Relaxed structures: BiSbSeTe2

In a sheet of BiSbSeTe2, a fraction x of the Te atoms was replaced by S. Every composition used one cell of 15 atoms with 6 of these sites, and the atoms and the in-plane lattice relaxed.

A sheet of Bi3Sb3Se3Te5S, relaxed in PBEsol (GPAW):
15
Lattice="6.2469 3.6066 0 -6.2469 3.6066 0 0 0 20.1031" pbc="T T F"
Te -2.082 1.202 6.429
Te 0 4.809 6.429
S 2.082 1.202 6.862
Bi 0.048 2.377 8.229
Bi 4.117 2.377 8.229
Bi -4.165 2.459 8.229
Se -2.047 3.586 10.124
Se 2.082 3.647 10.124
Se 6.212 3.586 10.124
Sb -2.082 1.202 11.891
Sb 2.082 1.202 11.895
Sb 0 4.809 11.891
Te -4.165 2.422 13.621
Te 0.015 2.396 13.621
Te 4.149 2.396 13.621

A sheet of Bi3Sb3Se3Te2S4, relaxed in PBEsol (GPAW):
15
Lattice="6.0523 3.4943 0 -6.0591 3.5061 0 0 0 19.8834" pbc="T T F"
Te -0.029 4.653 6.21
S 2.013 1.18 6.655
S 4.044 4.651 6.655
Bi -0.006 2.292 8.09
Bi 3.997 2.347 8.09
Bi -4.006 2.357 8.065
Se -2.025 3.5 10.038
Se 1.985 3.553 10.043
Se 0.025 6.946 10.043
Sb -1.966 1.14 11.889
Sb 2.02 1.226 11.889
Sb -0.049 4.641 11.879
S 0.005 2.314 13.225
S 4.021 2.346 13.225
Te -4.018 2.35 13.662

A sheet of Bi3Sb3Se3TeS5, relaxed in PBEsol (GPAW):
15
Lattice="6.0092 3.4694 0 -6.0092 3.4694 0 0 0 19.8101" pbc="T T F"
S -1.987 1.147 6.559
S 2.003 1.175 6.559
S -0.016 4.617 6.559
Bi -4.006 2.313 7.975
Bi 0 2.313 8
Bi 4.006 2.313 8
Se -5.978 3.452 9.976
Se -2.034 3.452 9.976
Se 2.003 3.505 9.976
Sb -1.956 1.129 11.833
Sb 2.003 1.211 11.833
Sb -0.047 4.599 11.833
S 0 2.313 13.194
S 4.006 2.313 13.194
Te -4.006 2.313 13.634

A sheet of BiSbSeS2, relaxed in PBEsol (GPAW):
15
Lattice="5.954 3.4375 0 -5.954 3.4375 0 0 0 19.7369" pbc="T T F"
S -1.985 1.146 6.509
S 1.985 1.146 6.509
S 0 4.583 6.509
Bi -3.969 2.292 7.969
Bi 0 2.292 7.969
Bi 3.969 2.292 7.969
Se 0 0 9.969
Se -1.985 3.438 9.969
Se 1.985 3.438 9.969
Sb -1.985 1.146 11.852
Sb 1.985 1.146 11.852
Sb 0 4.583 11.852
S -3.969 2.292 13.216
S 0 2.292 13.216
S 3.969 2.292 13.216
